Computed properties of Ti2NbRu3 (Amm2)

Ti2NbRu3 was built from Ti2NbCo3 (Amm2; itself made from Ti by substitution) by replacing Co by Ru.

Method
Structure relaxed by PBEsol in the program VASP. Also run on that structure: r2SCAN (VASP). Relaxed separately: the machine-learned potential PET-OMat-S.

Computing times, on virtual CPUs of a shared Intel Xeon server
Method | k-points | One run
PBEsol (VASP) | 13×9×13 | 1.7 min on 8 CPUs
r2SCAN (VASP) | 13×9×13 | 7.8 min on 8 CPUs
PET-OMat-S | n/a | under 1 s on 1 CPU
One run is the wall time to compute the 6-atom cell from scratch, at fixed geometry with those k-points, plus any analysis of its bands, orbitals and charges, which differs between methods.

The cell's proportions changed by 24% as it relaxed. A machine-learned potential finds that this structure, once disturbed, distorts and gains at least 15 meV per atom. The density of states is a broadened average over interpolated bands, and can be 20% or more from the value at the Fermi level itself.

Structure
{"space_group": "Amm2 (No. 38)", "abc_angstrom": [4.518, 3.066, 12.799], "angles": [90, 90, 90], "sites": [["Ti", "2a", 0, 0, 0.9094], ["Ti", "2b", 0.5, 0, 0.4121], ["Ru", "2a", 0, 0, 0.2584], ["Ru", "2b", 0.5, 0, 0.7541], ["Ru", "2b", 0.5, 0, 0.073], ["Nb", "2a", 0, 0, 0.5931]]}

Properties
Formation energy (eV/atom): PBEsol gives −0.205, PET-OMat-S gives −0.201
Volume per atom (Å³): PBEsol gives 14.77, PET-OMat-S gives 15.39
Density of states at E_F (states/eV per atom): PBEsol gives 0.94, r2SCAN gives 0.84

It has no band gap in PBEsol, and the states at the Fermi level are mainly Ru d and Ti d.

Stability
At 0 K, PET-OMat-S finds it unstable against strain.